Computed properties of La2Ru4ZnGe3 (P-4m2)

La2Ru4ZnGe3 was modelled from La2Rh4ZnGe3 (P-4m2) by replacing Rh by Ru.

r2SCAN: meta-GGA DFT (our DFT code), gave the structure
HSE06: hybrid DFT (our DFT code), relaxed for itself
PBEsol: plane-wave DFT (our DFT code), relaxed for itself
MACE-MPA-0: machine-learned potential, relaxed for itself

Computing times, on virtual CPUs of a shared Intel Xeon server
Method | k-points | One run
r2SCAN (our DFT code) | 7×7×3 | 1.7 min on 1 CPU
PBEsol (our DFT code) | 7×7×3 | 58 s on 1 CPU
TPSS (VASP) | 7×7×3 | not given
HSEsol (our DFT code) | 7×7×3 | 2 min on 6 CPUs
HSE06 (our DFT code) | 7×7×3 | 2.2 min on 6 CPUs
MACE-MPA-0 | n/a | under 1 s on 1 CPU
One run is the wall time to compute the 10-atom cell from scratch, at fixed geometry with those k-points, plus any analysis of its bands, orbitals and charges, which differs between methods.

r2SCAN: This metal's phonons change too much with the k-mesh or smearing to give. HSE06 tends to make a metal's bands too wide and its moments too large, so a GGA is often nearer to measurement. The density of states is a broadened average over interpolated bands, and can be 20% or more from the value at the Fermi level itself.

The crystal is tetragonal (P-4m2). Its primitive cell in POSCAR format:
La2Ru4ZnGe3
1.0
4.3527 0 0
0 4.3527 0
0 0 9.8097
Zn Ge Ru La
1 3 4 2
Direct
0.5 0.5 0.5
0 0 0.5
0 0.5 0.8791
0.5 0 0.1209
0 0 0
0.5 0.5 0
0 0.5 0.624
0.5 0 0.376
0 0.5 0.2393
0.5 0 0.7607

Method | Formation energy (eV/atom) | Volume per atom (Å³) | Density of states at E_F (states/eV per atom)
r2SCAN | −0.537 | 18.59 | 0.43
HSE06 | −0.599 | 18.43 | 0.30
PBEsol | −0.481 | 18.17 | 0.51
MACE-MPA-0 | −0.497 | 18.90 | n/a

It has no band gap in r2SCAN. It has none in HSEsol or HSE06 either.

At 0 K, PBEsol finds a vibration that is very soft or unstable.